Relaxed structures: YSc4InN6

In YSc4InN6, every Y atom was replaced by Al or Ga. Each began in the structure of YSc4InN6, and the atoms and the lattice relaxed within its symmetry.

AlSc4InN6 (P3m1), relaxed in r2SCAN:
{"group": "P3m1", "cell": {"a": 3.154, "c": 15.423}, "sites": [["Al", "1b", "1/3", "2/3", 0.6634], ["In", "1c", "2/3", "1/3", 0.8273], ["N", "1a", 0, 0, 0.2524], ["N", "1a", 0, 0, 0.7345], ["N", "1b", "1/3", "2/3", 0.4214], ["N", "1b", "1/3", "2/3", 0.9166], ["N", "1c", "2/3", "1/3", 0.0834], ["N", "1c", "2/3", "1/3", 0.5903], ["Sc", "1a", 0, 0, 0.5064], ["Sc", "1a", 0, 0, 0.9989], ["Sc", "1b", "1/3", "2/3", 0.1683], ["Sc", "1c", "2/3", "1/3", 0.3372]]}

AlSc4InN6 (P3m1), relaxed in PBEsol:
{"group": "P3m1", "cell": {"a": 3.14, "c": 15.34}, "sites": [["Al", "1b", "1/3", "2/3", 0.6628], ["In", "1c", "2/3", "1/3", 0.8277], ["N", "1a", 0, 0, 0.2524], ["N", "1a", 0, 0, 0.7342], ["N", "1b", "1/3", "2/3", 0.421], ["N", "1b", "1/3", "2/3", 0.9177], ["N", "1c", "2/3", "1/3", 0.0838], ["N", "1c", "2/3", "1/3", 0.5894], ["Sc", "1a", 0, 0, 0.5058], ["Sc", "1a", 0, 0, 0.9995], ["Sc", "1b", "1/3", "2/3", 0.1685], ["Sc", "1c", "2/3", "1/3", 0.3371]]}

GaSc4InN6 (P3m1), relaxed in PBEsol:
{"group": "P3m1", "cell": {"a": 3.161, "c": 15.372}, "sites": [["Ga", "1b", "1/3", "2/3", 0.6621], ["In", "1c", "2/3", "1/3", 0.8296], ["N", "1a", 0, 0, 0.2521], ["N", "1a", 0, 0, 0.7379], ["N", "1b", "1/3", "2/3", 0.4198], ["N", "1b", "1/3", "2/3", 0.9192], ["N", "1c", "2/3", "1/3", 0.0843], ["N", "1c", "2/3", "1/3", 0.5857], ["Sc", "1a", 0, 0, 0.0004], ["Sc", "1a", 0, 0, 0.5042], ["Sc", "1b", "1/3", "2/3", 0.1685], ["Sc", "1c", "2/3", "1/3", 0.3362]]}
